Crystal record: Fe3RuCu2Al6 (I4mm)

This crystal was modelled from Fe2CuAl3 (P4/mmm) by replacing 25% of the Fe by Ru in an ordered pattern.

The geometry is from r2SCAN (500 eV cutoff) under symmetry constraints. Values from PBEsol follow a separate relaxation.

Computing times, on virtual CPUs of a shared AMD EPYC server
Method | k-points | One run
r2SCAN | 8×8×8 | 3.1 min on 2 CPUs
PBEsol | 8×8×8 | 3.1 min on 1 CPU
One run is the wall time to compute the 12-atom cell from scratch, at fixed geometry with those k-points, plus any analysis of its bands, orbitals and charges, which differs between methods.

r2SCAN tends to overstate a metal's moments. Bulk Fe3RuCu2Al6 was computed with parallel spins. At its relaxed geometry under PBEsol, the lower of two antiparallel starts ends within 15 meV per magnetic atom, so the true order is left open. That test may not hold for r2SCAN, which finds much larger moments.

The crystal is tetragonal (I4mm). Its primitive cell in fractional coordinates:
a, b, c = 4.209, 4.209, 9.073 Å; α, β, γ = 103.41°, 103.41°, 90°
Al 0.2502 0.7502 0.5005
Al 0.7502 0.2502 0.5005
Al 0.0873 0.5873 0.1746
Al 0.5873 0.0873 0.1746
Al 0.4122 0.9122 0.8244
Al 0.9122 0.4122 0.8244
Ru 0.1663 0.1663 0.3327
Fe 0.6726 0.6726 0.3452
Fe 0.3343 0.3343 0.6686
Fe 0.8287 0.8287 0.6573
Cu 0.9994 0.9994 0.9988
Cu 0.4992 0.4992 0.9984

Formation energy (eV/atom): r2SCAN gives −0.289, PBEsol gives −0.383
Spin moment per atom (μB): r2SCAN gives 0.40, PBEsol gives 0.02
Volume per atom (Å³): r2SCAN gives 12.65, PBEsol gives 12.22
Bulk modulus (GPa): PBEsol gives 172

It has no band gap in r2SCAN, and the states at the Fermi level are mainly Fe d. The hybrid HSE06 in a DFT program has no result, as its electronic state failed the program's own checks.

At 0 K, r2SCAN finds no imaginary vibration at the zone centre. Its r2SCAN energy of mixing from Fe2CuAl3 and Ru2CuAl3 in the P4/mmm structure is +10 meV/atom.